Relaxed structures: ZrNi2Si2

In ZrNi2Si2, every Ni atom was replaced by Ir or Pt. Each began in the structure of ZrNi2Si2, and the atoms and the lattice relaxed within its symmetry.

ZrNi2Si2 (I4/mmm), relaxed in PBEsol (VASP):
{"group": "I4/mmm", "cell": {"a": 3.733, "c": 9.631}, "sites": [["Ni", "4d", 0, 0.5, 0.25], ["Si", "4e", 0, 0, 0.3798], ["Zr", "2a", 0, 0, 0]]}

ZrNi2Si2 (I4/mmm), relaxed in LDA (GPAW):
{"group": "I4/mmm", "cell": {"a": 3.706, "c": 9.539}, "sites": [["Ni", "4d", 0, 0.5, 0.25], ["Si", "4e", 0, 0, 0.3794], ["Zr", "2a", 0, 0, 0]]}

ZrNi2Si2 (I4/mmm), relaxed in MS1 (VASP):
{"group": "I4/mmm", "cell": {"a": 3.755, "c": 9.568}, "sites": [["Ni", "4d", 0, 0.5, 0.25], ["Si", "4e", 0, 0, 0.3792], ["Zr", "2a", 0, 0, 0]]}

ZrIr2Si2 (I4/mmm), relaxed in LDA (GPAW):
{"group": "I4/mmm", "cell": {"a": 3.92, "c": 9.783}, "sites": [["Ir", "4d", 0, 0.5, 0.25], ["Si", "4e", 0, 0, 0.3839], ["Zr", "2a", 0, 0, 0]]}

ZrIr2Si2 (I4/mmm), relaxed in r2SCAN (VASP):
{"group": "I4/mmm", "cell": {"a": 3.97, "c": 9.847}, "sites": [["Ir", "4d", 0, 0.5, 0.25], ["Si", "4e", 0, 0, 0.3834], ["Zr", "2a", 0, 0, 0]]}

ZrIr2Si2 (I4/mmm), relaxed in MS1 (VASP):
{"group": "I4/mmm", "cell": {"a": 3.955, "c": 9.8}, "sites": [["Ir", "4d", 0, 0.5, 0.25], ["Si", "4e", 0, 0, 0.3838], ["Zr", "2a", 0, 0, 0]]}

ZrPt2Si2 (I4/mmm), relaxed in LDA (GPAW):
{"group": "I4/mmm", "cell": {"a": 3.904, "c": 10.16}, "sites": [["Pt", "4d", 0, 0.5, 0.25], ["Si", "4e", 0, 0, 0.39], ["Zr", "2a", 0, 0, 0]]}

ZrPt2Si2 (I4/mmm), relaxed in r2SCAN (VASP):
{"group": "I4/mmm", "cell": {"a": 3.991, "c": 10.086}, "sites": [["Pt", "4d", 0, 0.5, 0.25], ["Si", "4e", 0, 0, 0.388], ["Zr", "2a", 0, 0, 0]]}

ZrPt2Si2 (I4/mmm), relaxed in MS1 (VASP):
{"group": "I4/mmm", "cell": {"a": 3.979, "c": 10.01}, "sites": [["Pt", "4d", 0, 0.5, 0.25], ["Si", "4e", 0, 0, 0.3878], ["Zr", "2a", 0, 0, 0]]}

ZrPt2Si2 (I4/mmm), held on the lattice of ZrNi2Si2, relaxed in PBEsol (VASP):
{"group": "I4/mmm", "cell": {"a": 3.733, "c": 9.631}, "sites": [["Pt", "4d", 0, 0.5, 0.25], ["Si", "4e", 0, 0, 0.3922], ["Zr", "2a", 0, 0, 0]]}

ZrPt2Si2 (I4/mmm), held on the lattice of ZrNi2Si2, relaxed in LDA (GPAW):
{"group": "I4/mmm", "cell": {"a": 3.705, "c": 9.542}, "sites": [["Pt", "4d", 0, 0.5, 0.25], ["Si", "4e", 0, 0, 0.3923], ["Zr", "2a", 0, 0, 0]]}

ZrPt2Si2 (I4/mmm), held on the lattice of ZrNi2Si2, relaxed in r2SCAN (VASP):
{"group": "I4/mmm", "cell": {"a": 3.751, "c": 9.635}, "sites": [["Pt", "4d", 0, 0.5, 0.25], ["Si", "4e", 0, 0, 0.3921], ["Zr", "2a", 0, 0, 0]]}

ZrPt2Si2 (I4/mmm), held on the lattice of ZrNi2Si2, relaxed in MS1 (VASP):
{"group": "I4/mmm", "cell": {"a": 3.755, "c": 9.568}, "sites": [["Pt", "4d", 0, 0.5, 0.25], ["Si", "4e", 0, 0, 0.3915], ["Zr", "2a", 0, 0, 0]]}
